Trigonal Ba8Ir4Cu3Au from first principles

This crystal was built from Ba2IrCu (R3m) by replacing 25% of the Cu by Au in an ordered pattern.

How was it computed?
Structure relaxed by r2SCAN in the program VASP. Relaxed separately: PBEsol (VASP) and the machine-learned potential PET-OMat-S.

Computing times, on virtual CPUs of a shared Intel Xeon server
Method | k-points | One run
r2SCAN (VASP) | 5×5×5 | not given
r2SCAN (GPAW) | 5×5×5 | 34 min on 8 CPUs
PBEsol (VASP) | 5×5×5 | not given
PET-OMat-S | n/a | under 1 s on 1 CPU
One run is the wall time to compute the 16-atom cell from scratch, at fixed geometry with those k-points, plus any analysis of its bands, orbitals and charges, which differs between methods.

The density of states is a broadened average over interpolated bands, and can be 20% or more from the value at the Fermi level itself.

Where are the atoms?
The crystal is trigonal (R3m). Its primitive cell in POSCAR format:
Ba8Ir4Cu3Au
1.0
-4.4478 7.7038 0
-8.8956 0 0
-4.4478 -2.5679 8.4649
Au Cu Ba Ir
1 3 8 4
Direct
0.2521 0.4958 0.7563
0.2544 0.994 0.7577
0.7516 0.4967 0.7577
0.7516 0.994 0.7577
0.9997 0.0005 0.9992
0.9958 0.5046 0.995
0.4996 0.0008 0.995
0.4996 0.5046 0.995
0.8389 0.3221 0.5168
0.8363 0.8221 0.5195
0.3416 0.3168 0.5195
0.3416 0.8221 0.5195
0.6027 0.3198 0.7576
0.5859 0.8283 0.7576
0.0774 0.3198 0.7576
0.0774 0.8452 0.7576

What is known of its stability?
At 0 K, PET-OMat-S finds almost no stiffness against one strain.

What does the calculation predict?
Property | Method and value
Formation energy (eV/atom) | r2SCAN gives −0.246, PBEsol gives −0.167, PET-OMat-S gives −0.160
Volume per atom (Å³) | r2SCAN gives 36.26, PBEsol gives 34.34, PET-OMat-S gives 37.01
Density of states within 0.4 eV of E_F (states/eV per atom) | r2SCAN gives 0.63, PBEsol gives 0.67

It has no band gap in r2SCAN, and the states at the Fermi level are mainly Ir d and Cu d. In GPAW, r2SCAN gives a formation energy of −0.206 eV/atom.